Relaxed structures: Sn2Pt2S5Se3

One point defect at a time was put into Sn2Pt2S5Se3: S vacancy (site 5 of 5); Se vacancy (site 2 of 3); Sn vacancy (next to 5 S and 1 Se). The perfect cell has 24 atoms. Its lattice was held, and the atoms relaxed.

A neutral S vacancy (site 5 of 5) in Sn2Pt2S5Se3 (Pm), 24-atom cell, relaxed in r2SCAN+D3(BJ):
23
Lattice="6.3284 -3.6612 0.0288 -6.3284 -3.6612 -0.0288 -0.0524 -3.6612 -11.5611" pbc="T T T"
S -6.116 -7.328 -11.417
S 0.212 -7.317 -11.388
Pt 1.113 -9.153 -10.096
Sn -1.989 -7.325 -10.101
Sn 4.34 -7.319 -10.072
Pt 1.112 -5.492 -10.075
S -0.853 -9.153 -8.705
Se -4.264 -7.307 -8.697
Se 2.065 -7.338 -8.668
S -0.868 -5.492 -8.707
S 0.017 -7.28 -5.738
S 2.874 -5.492 -5.678
S 0.017 -3.703 -5.738
Sn 5.091 -5.492 -4.455
Pt 1.924 -7.289 -4.347
Pt 1.924 -3.695 -4.347
Sn -1.076 -5.492 -4.246
S -2.425 -3.702 -3.112
S 3.903 -3.621 -3.084
Se 1.016 -1.831 -3.035
Se 1.01 -5.492 -2.728
Se -3.166 -5.492 -0.055
Se 3.176 -5.492 -0.035

A neutral S vacancy (site 5 of 5) in Sn2Pt2S5Se3 (Pm), 24-atom cell, relaxed in rVV10:
23
Lattice="6.4784 -3.7419 0.0286 -6.4784 -3.7419 -0.0286 -0.0541 -3.7419 -11.368" pbc="T T T"
S -6.244 -7.486 -11.272
S 0.235 -7.481 -11.243
Pt 1.152 -9.355 -9.925
Sn -2.024 -7.488 -9.934
Sn 4.455 -7.479 -9.906
Pt 1.15 -5.613 -9.903
S -0.856 -9.355 -8.515
Se -4.355 -7.463 -8.497
Se 2.124 -7.505 -8.468
S -0.876 -5.613 -8.523
S 0.035 -7.446 -5.692
S 0.035 -3.78 -5.692
S 2.92 -5.613 -5.628
Sn 5.204 -5.613 -4.396
Pt 1.956 -7.447 -4.27
Pt 1.956 -3.779 -4.27
Sn -1.132 -5.613 -4.186
S -2.503 -3.776 -3.026
S 3.975 -3.707 -2.997
Se 1.035 -1.871 -2.939
Se 0.997 -5.613 -2.619
Se -3.245 -5.613 -0.112
Se 3.252 -5.613 -0.095

A neutral Se vacancy (site 2 of 3) in Sn2Pt2S5Se3 (Pm), 24-atom cell, relaxed in r2SCAN+D3(BJ):
23
Lattice="6.3284 -3.6612 0.0288 -6.3284 -3.6612 -0.0288 -0.0524 -3.6612 -11.5611" pbc="T T T"
Se 3.005 -9.098 -11.519
S -6.164 -7.322 -11.522
Se 3.005 -5.547 -11.519
S 0.105 -7.322 -11.308
Sn 4.389 -7.322 -10.166
Pt 0.974 -9.133 -10.102
Pt 0.974 -5.511 -10.102
Sn -2.12 -7.322 -10.044
S -0.935 -9.164 -8.69
Se -4.365 -7.322 -8.688
S -0.935 -5.481 -8.69
S 0.109 -7.322 -5.76
S -3.355 -5.482 -5.703
S 2.974 -5.501 -5.674
S 0.099 -3.661 -5.742
Pt 2.06 -7.322 -4.359
Sn -1.139 -5.493 -4.429
Sn 5.19 -5.491 -4.401
Pt 2.059 -3.661 -4.368
Se 1.1 -5.489 -2.955
S -2.3 -3.661 -3.027
S 4.036 -3.661 -3.016
Se 1.1 -1.833 -2.955

A neutral Se vacancy (site 2 of 3) in Sn2Pt2S5Se3 (Pm), 24-atom cell, relaxed in rVV10:
23
Lattice="6.4784 -3.7419 0.0286 -6.4784 -3.7419 -0.0286 -0.0541 -3.7419 -11.368" pbc="T T T"
S -6.312 -7.484 -11.378
S 0.131 -7.484 -11.159
Sn 4.491 -7.484 -9.986
Pt 1.009 -9.34 -9.935
Sn -2.153 -7.484 -9.877
Pt 1.009 -5.628 -9.935
S -0.928 -9.359 -8.497
Se -4.459 -7.484 -8.497
S -0.928 -5.609 -8.497
S 0.116 -7.484 -5.709
S 0.106 -3.742 -5.684
S -3.452 -5.601 -5.649
S 3.026 -5.624 -5.62
Sn -1.179 -5.615 -4.36
Pt 2.096 -7.484 -4.278
Sn 5.299 -5.611 -4.331
Pt 2.096 -3.742 -4.284
S -2.372 -3.742 -2.928
S 4.117 -3.742 -2.923
Se 1.114 -5.612 -2.847
Se 1.114 -1.871 -2.847
Se 3.13 -5.558 -0.015
Se 3.13 -1.926 -0.015

A neutral Sn vacancy (next to 5 S and 1 Se) in Sn2Pt2S5Se3 (Pm), 24-atom cell, relaxed in r2SCAN+D3(BJ):
23
Lattice="6.3284 -3.6612 0.0288 -6.3284 -3.6612 -0.0288 -0.0524 -3.6612 -11.5611" pbc="T T T"
Se 2.784 -9.153 -11.317
Se 2.792 -5.492 -11.331
S -0.146 -7.334 -11.158
S -0.146 -3.649 -11.158
Pt 0.759 -5.492 -9.854
Pt 0.76 -9.153 -9.838
Sn -2.312 -7.323 -9.846
Sn 4.017 -7.322 -9.817
Se -4.639 -7.322 -8.461
S -1.171 -9.153 -8.443
Se 1.689 -7.322 -8.432
S -1.177 -5.492 -8.449
S -3.499 -5.492 -6.169
S 3.184 -5.492 -5.983
S 0.18 -7.067 -5.625
S 0.18 -3.917 -5.625
Pt 2.32 -7.328 -4.669
Sn 5.454 -5.492 -4.691
Pt 2.32 -3.656 -4.669
S -1.896 -7.181 -3.598
S -1.896 -3.803 -3.598
Se -4.918 -5.492 -3.248
Se 2.071 -5.492 -2.988

A neutral Sn vacancy (next to 5 S and 1 Se) in Sn2Pt2S5Se3 (Pm), 24-atom cell, relaxed in rVV10:
23
Lattice="6.4784 -3.7419 0.0286 -6.4784 -3.7419 -0.0286 -0.0541 -3.7419 -11.368" pbc="T T T"
Se 2.789 -9.355 -11.262
Se 2.799 -5.613 -11.224
S -0.163 -7.487 -11.034
S -0.163 -3.739 -11.034
Pt 0.735 -9.355 -9.691
Sn -2.388 -7.482 -9.74
Sn 4.09 -7.486 -9.712
Pt 0.736 -5.613 -9.678
S -1.233 -9.355 -8.286
S -1.244 -5.613 -8.273
Se 1.691 -7.503 -8.24
Se 1.691 -3.723 -8.24
S -3.377 -5.613 -6.033
S 3.331 -5.613 -5.861
S 0.325 -7.311 -5.693
S 0.325 -3.915 -5.693
Pt 2.439 -7.496 -4.554
Pt 2.439 -3.73 -4.554
Sn 5.611 -5.613 -4.488
S -1.949 -7.346 -3.38
S -1.949 -3.88 -3.38
Se -4.976 -5.613 -3.113
Se 1.78 -5.613 -2.957
